Relaxed structures: YSc2InN4

One point defect at a time was put into YSc2InN4: N vacancy (next to 2 In, 3 Sc and 1 Y); In-on-Y antisite. The perfect cell has 32 atoms. Its lattice was held, and the atoms relaxed.

A neutral N vacancy (next to 2 In, 3 Sc and 1 Y) in YSc2InN4 (P2/m), 32-atom cell, spin-polarized, relaxed in r2SCAN (VASP):
31
Lattice="0 -6.5935 0 3.752 -3.2967 5.37 -7.5776 0 5.4218" pbc="T T T"
Sc -0.03 -3.297 0.026
Y -3.814 -6.593 2.74
Y 1.844 -6.593 2.744
In -0.95 -4.939 2.699
In -0.95 -1.655 2.699
N -5.714 -6.593 4.136
N -0.025 -6.593 4.111
N -0.022 -3.297 4.112
N 2.789 -8.231 4.16
N -2.882 -4.962 4.178
N 2.789 -4.956 4.16
N -5.662 -3.297 4.197
N -2.882 -1.631 4.178
Sc -1.795 -6.593 5.331
Sc -4.82 -4.854 5.335
Sc -4.82 -1.739 5.335
Sc 0.943 -8.28 5.402
Sc -7.55 -6.593 5.426
Sc 0.943 -4.907 5.402
Sc -1.922 -3.297 5.4
N -0.949 -8.228 6.635
N -0.949 -4.959 6.635
N 1.892 -6.593 6.689
N -6.596 -4.959 6.684
N -3.792 -3.297 6.654
N 1.873 -3.297 6.679
N -6.596 -1.634 6.684
In -2.914 -8.191 8.012
In -2.914 -4.996 8.012
Y -0.015 -6.593 8.061
Y -5.673 -3.297 8.111

A neutral N vacancy (next to 2 In, 3 Sc and 1 Y) in YSc2InN4 (P2/m), 32-atom cell, spin-polarized, relaxed in PBEsol (Quantum ESPRESSO):
31
Lattice="0 -6.5427 0 3.714 -3.2714 5.3256 -7.5206 0 5.3908" pbc="T T T"
Sc -0.028 -3.271 0.025
Y -3.786 -6.543 2.724
Y 1.811 -6.543 2.728
In -0.948 -4.899 2.68
In -0.948 -1.643 2.68
N 2.767 -8.163 4.117
N -5.675 -6.543 4.112
N -0.029 -6.543 4.087
N 2.767 -4.922 4.117
N -0.027 -3.271 4.091
N -2.868 -4.925 4.158
N -5.62 -3.271 4.178
N -2.868 -1.618 4.158
Sc -1.783 -6.543 5.291
Sc -4.782 -4.814 5.303
Sc -4.782 -1.729 5.303
Sc 0.929 -8.218 5.363
Sc -7.49 -6.543 5.395
Sc 0.929 -4.867 5.363
Sc -1.914 -3.271 5.359
N -0.957 -8.161 6.58
N 1.868 -6.543 6.625
N -6.543 -4.922 6.634
N -0.957 -4.924 6.58
N -3.777 -3.271 6.593
N 1.846 -3.271 6.612
N -6.543 -1.62 6.634
In -2.887 -8.135 7.979
Y -0.023 -6.543 8
In -2.887 -4.951 7.979
Y -5.641 -3.271 8.057

A neutral In-on-Y antisite in YSc2InN4 (P2/m), 32-atom cell, relaxed in r2SCAN (VASP):
{"group": "C2/m", "cell": {"a": 13.102, "b": 6.593, "c": 9.317, "beta": 90.64}, "sites": [["In", "2a", 0, 0, 0], ["In", "8j", 0.1258, 0.2497, 0.2488], ["N", "4i", 0.001, 0, 0.7478], ["N", "4i", 0.0034, 0.5, 0.7452], ["N", "4i", 0.2448, 0, 0.7562], ["N", "4i", 0.2449, 0.5, 0.7558], ["N", "8j", 0.1197, 0.2494, 0.5082], ["N", "8j", 0.1299, 0.2484, 0.9945], ["Sc", "2c", 0, 0, 0.5], ["Sc", "2d", 0, 0.5, 0.5], ["Sc", "4i", 0.2474, 0, 0.0007], ["Sc", "8j", 0.1237, 0.2492, 0.7517], ["Y", "2b", 0, 0.5, 0], ["Y", "4i", 0.2498, 0.5, 0.5]]}

A neutral In-on-Y antisite in YSc2InN4 (P2/m), 32-atom cell, relaxed in PBEsol (Quantum ESPRESSO):
{"group": "C2/m", "cell": {"a": 12.986, "b": 6.543, "c": 9.253, "beta": 90.74}, "sites": [["In", "2a", 0, 0, 0], ["In", "8j", 0.126, 0.2499, 0.249], ["N", "4i", 0.001, 0, 0.7471], ["N", "4i", 0.0038, 0.5, 0.7449], ["N", "4i", 0.2439, 0, 0.7564], ["N", "4i", 0.2442, 0.5, 0.756], ["N", "8j", 0.1194, 0.2495, 0.5095], ["N", "8j", 0.1306, 0.2492, 0.9936], ["Sc", "2c", 0, 0, 0.5], ["Sc", "2d", 0, 0.5, 0.5], ["Sc", "4i", 0.2476, 0, 0.0008], ["Sc", "8j", 0.1237, 0.2493, 0.7516], ["Y", "2b", 0, 0.5, 0], ["Y", "4i", 0.2498, 0.5, 0.4999]]}
